Relaxed structures: HfTi3Si8

In HfTi3Si8, one Si atom in 16 (site 1 of 3) was replaced by Ga or Ge. All runs used one cell of 24 atoms, in which the atoms and the lattice relaxed.

HfTi3Si8 (C222), relaxed in PBEsol (GPAW):
{"group": "C222", "cell": {"a": 8.289, "b": 8.617, "c": 4.829}, "sites": [["Hf", "2d", 0, 0, 0.5], ["Si", "4e", 0.1682, 0, 0], ["Si", "4f", 0.1578, 0.5, 0.5], ["Si", "8l", 0.089, 0.2551, 0.2438], ["Ti", "2b", 0, 0.5, 0], ["Ti", "4k", 0.25, 0.25, 0.7479]]}

Ga substituting for Si (site 1 of 3) in HfTi3Si8 (C222), 1 in 16, relaxed in PBEsol (GPAW):
24
Lattice="4.1577 -4.3191 4.8505 4.1577 4.321 4.8522 -4.1577 -4.3191 4.8505" pbc="T T T"
Hf 0.035 0 2.426
Ti -2.062 -2.201 3.651
Si 0.748 -2.206 3.67
Si 2.745 -4.307 4.865
Si 1.397 0.011 4.85
Ti 4.138 0.01 4.882
Si -0.708 -2.218 6.043
Si 4.906 -2.112 6.031
Si 3.398 2.136 6.047
Ti 2.096 -2.117 6.051
Si -1.32 -4.319 7.276
Ga 1.339 -4.319 7.276
Si 2.836 0.001 7.277
Si 5.47 0.001 7.277
Si -0.708 -6.419 8.509
Si 0.719 -2.177 8.548
Ti 6.236 -2.157 8.476
Si 3.398 -2.133 8.507
Si 2.745 -4.33 9.688
Si 1.397 -0.008 9.704
Ti 4.138 -0.007 9.672
Ti 2.078 -2.159 10.929
Si 4.877 -2.139 10.856
Hf 4.151 -4.318 12.127

Ge substituting for Si (site 1 of 3) in HfTi3Si8 (C222), 1 in 16, relaxed in PBEsol (GPAW):
24
Lattice="4.1557 -4.3145 4.8441 4.1557 4.3144 4.844 -4.1557 -4.3145 4.8441" pbc="T T T"
Hf 0.006 0 2.422
Ti -2.071 -2.17 3.63
Ti 2.078 2.156 3.621
Si 0.74 -2.202 3.663
Si -2.756 -4.311 4.85
Si 1.4 -0.004 4.838
Ti 4.15 0.003 4.855
Si -0.737 -2.204 6.031
Si 4.896 -2.113 6.025
Si 3.407 2.116 6.031
Ti 2.084 -2.145 6.058
Si -1.34 -4.315 7.266
Ge 1.321 -4.315 7.266
Hf 0.006 0 7.266
Si 2.845 0 7.266
Si 5.47 0 7.266
Si -0.737 -6.425 8.501
Si 0.726 -2.171 8.545
Si 3.407 -2.116 8.501
Si 2.775 -4.323 9.706
Ti 4.15 -0.003 9.678
Si 6.931 0.008 9.67
Si 4.882 -2.144 10.831
Ti 2.078 -2.156 10.911
